Tetragonal TiAgRu2 from first principles

TiAgRu2 was derived from TiAgAl2 (I-4m2; itself made from TiAl3 by substitution) by replacing Al by Ru.

The DFT code relaxed the cell in PBEsol, with the DFT code's soft PAW datasets, plane waves to 420 eV, Gaussian smearing of 0.1 eV. A copy was also relaxed with the machine-learned potential PET-OMat-S.

Computing times, on virtual CPUs of a shared Intel Xeon (Granite Rapids) server
Method | k-points | One run
PBEsol | 10×10×10 | 40 s on 1 CPU
PET-OMat-S | n/a | under 1 s on 1 CPU
One run is the wall time to compute the 4-atom cell from scratch, at fixed geometry with those k-points, plus any analysis of its bands, orbitals and charges, which differs between methods.

A machine-learned potential finds that this structure, once disturbed, distorts and gains at least 53 meV per atom. The plasma energy is the unscreened one, from the bands' slopes on the Fermi surface, which was sampled on a fine grid of its own, and not on the k-mesh. It is not the plasmon's energy, which is shifted by transitions between bands. Among metals that have been measured, Drude fits to optical data mostly come within 10% of such values for simple and noble metals. They are up to about 40% lower for transition metals and their compounds, and lower still for strongly correlated ones. The mean over directions is a root mean square. The product ρλ of resistivity and mean free path follows from the Fermi surface alone, which was sampled on a fine grid of its own, and not on the k-mesh. It assumes one mean free path λ for all electrons, and gives neither ρ nor λ by itself. The smaller it is, the less resistivity a thin film's or wire's surfaces add. As a guide to real films it is rough: among metals that have been measured, fits to resistivity against thickness match it for some, and are larger for most, at times tenfold. The mean over directions is a harmonic one, and can be far from the value in any one direction: here the values in the basal plane and along c differ by a factor of up to 1.7.

The crystal is tetragonal (I-4m2). Its primitive cell in extended XYZ format, in Å:
4
Lattice="-3.8385 0 0 0 3.8385 0 1.9193 -1.9193 -3.9167" pbc="T T T"
Ru -1.919 1.919 0
Ru 0 1.919 -1.958
Ti 0 0 0
Ag -1.919 0 -1.958

Property | Method and value
Formation energy (eV/atom) | PBEsol gives 0.060, PET-OMat-S gives 0.074
Volume per atom (Å³) | PBEsol gives 14.43, PET-OMat-S gives 14.98
Drude plasma energy (mean over directions), in eV | PBEsol gives 3.83
Resistivity times mean free path, ρλ (mean over directions), in 10⁻¹⁶ Ω m² | PBEsol gives 11.4

It has no band gap in PBEsol, and the states at the Fermi level are mainly Ru d.

At 0 K, PBEsol finds no imaginary vibration at the zone centre, though PET-OMat-S finds it unstable, with imaginary vibration in a supercell of 32 atoms (down to 49i cm⁻¹). In PBEsol it is unstable against its elements.